Relaxed structures: CoSeS

Films of CoSeS with (001) faces were cut to different thicknesses. Each has the bulk's composition, and bare surfaces. The in-plane lattice was held at the bulk's, and all atoms relaxed.

The (001) surface of CoSeS (P213), 5.6 Å film, spin-polarized, relaxed in r2SCAN (VASP):
12
Lattice="5.628 0 0 0 5.628 0 0 0 17.1959" pbc="T T F"
Se 4.935 2.105 6.414
S 3.502 4.904 6.505
Co 2.823 2.911 7.215
Co 5.52 5.609 7.281
Se 2.138 0.681 7.667
S 0.651 3.489 7.661
S 4.977 0.675 9.535
Se 3.49 3.495 9.529
Co 0.109 2.795 9.915
Co 2.805 0.097 9.981
S 2.126 2.09 10.691
Se 0.693 4.919 10.782

The (001) surface of CoSeS (P213), 5.6 Å film, spin-polarized, relaxed in PBEsol (VASP):
12
Lattice="5.5575 0 0 0 5.5575 0 0 0 17.1959" pbc="T T F"
Se 4.821 2.049 6.467
S 3.495 4.816 6.56
Co 2.778 2.888 7.279
Co 5.431 5.543 7.363
Se 2.085 0.694 7.714
S 0.656 3.463 7.724
S 4.901 0.684 9.472
Se 3.472 3.472 9.482
Co 0.127 2.764 9.833
Co 2.779 0.109 9.917
S 2.062 2.037 10.636
Se 0.736 4.828 10.729

The (001) surface of CoSeS (P213), 8.3 Å film, relaxed in r2SCAN (VASP):
18
Lattice="5.628 0 0 0 5.628 0 0 0 19.9755" pbc="T T F"
Se 4.895 2.023 6.428
S 3.547 4.824 6.522
Co 2.839 2.856 7.251
Co 5.49 5.559 7.335
Se 2.125 0.632 7.671
S 0.656 3.434 7.682
S 4.96 0.664 9.349
Se 3.495 3.482 9.35
Co 0.051 2.756 9.94
Co 2.865 0.058 10.036
S 2.146 2.15 10.627
Se 0.681 4.96 10.625
Se 4.939 2.182 12.304
S 3.47 5.008 12.294
Co 2.676 2.883 12.64
Co 0.025 5.586 12.725
Se 2.081 0.791 13.548
S 0.733 3.619 13.453

The (001) surface of CoSeS (P213), 8.3 Å film, relaxed in PBEsol (VASP):
18
Lattice="5.5575 0 0 0 5.5575 0 0 0 19.9755" pbc="T T F"
Se 4.808 1.957 6.47
S 3.525 4.727 6.558
Co 2.788 2.805 7.286
Co 5.421 5.464 7.383
Se 2.083 0.618 7.722
S 0.663 3.384 7.735
S 4.885 0.671 9.35
Se 3.473 3.458 9.345
Co 0.061 2.716 9.931
Co 2.84 0.063 10.044
S 2.106 2.108 10.626
Se 0.694 4.878 10.631
S 3.442 4.953 12.241
Se 4.862 2.161 12.254
Co 2.643 2.872 12.593
Co 0.01 5.531 12.689
S 0.746 3.609 13.418
Se 2.03 0.822 13.505

The (001) surface of CoSeS (P213), 11.1 Å film, relaxed in r2SCAN (VASP):
24
Lattice="5.628 0 0 0 5.628 0 0 0 22.7551" pbc="T T F"
Se 4.885 2.063 6.385
S 3.534 4.868 6.479
Co 2.819 2.887 7.208
Co 5.489 5.588 7.298
Se 2.116 0.672 7.623
S 0.644 3.477 7.622
S 4.954 0.69 9.307
Se 3.492 3.513 9.297
Co 2.88 0.078 10.043
Co 0.028 2.783 9.951
S 2.147 2.176 10.627
Se 0.679 4.975 10.63
Se 4.949 2.161 12.125
S 3.482 4.99 12.128
Co 2.748 2.892 12.712
Co 5.6 5.597 12.804
S 0.674 3.504 13.448
Se 2.136 0.699 13.458
S 4.984 0.663 15.133
Se 3.512 3.486 15.132
Co 2.809 0.073 15.547
Co 0.14 2.773 15.457
S 2.094 2.054 16.276
Se 0.743 4.877 16.37

The (001) surface of CoSeS (P213), 11.1 Å film, relaxed in PBEsol (VASP):
24
Lattice="5.5575 0 0 0 5.5575 0 0 0 22.7551" pbc="T T F"
Se 4.789 2.003 6.445
S 3.506 4.78 6.531
Co 2.763 2.847 7.268
Co 5.414 5.503 7.369
Se 2.069 0.67 7.702
S 0.644 3.436 7.707
S 4.872 0.708 9.327
Se 3.469 3.501 9.311
Co 0.038 2.756 9.951
Co 2.842 0.096 10.061
S 2.104 2.141 10.654
Se 0.687 4.904 10.662
Se 4.871 2.125 12.093
S 3.453 4.92 12.101
Co 2.715 2.875 12.694
Co 5.519 5.535 12.804
Se 2.089 0.723 13.444
S 0.686 3.487 13.428
S 4.913 0.657 15.048
Se 3.488 3.448 15.053
Co 0.144 2.724 15.386
Co 2.795 0.068 15.487
S 2.051 2.001 16.224
Se 0.769 4.782 16.31
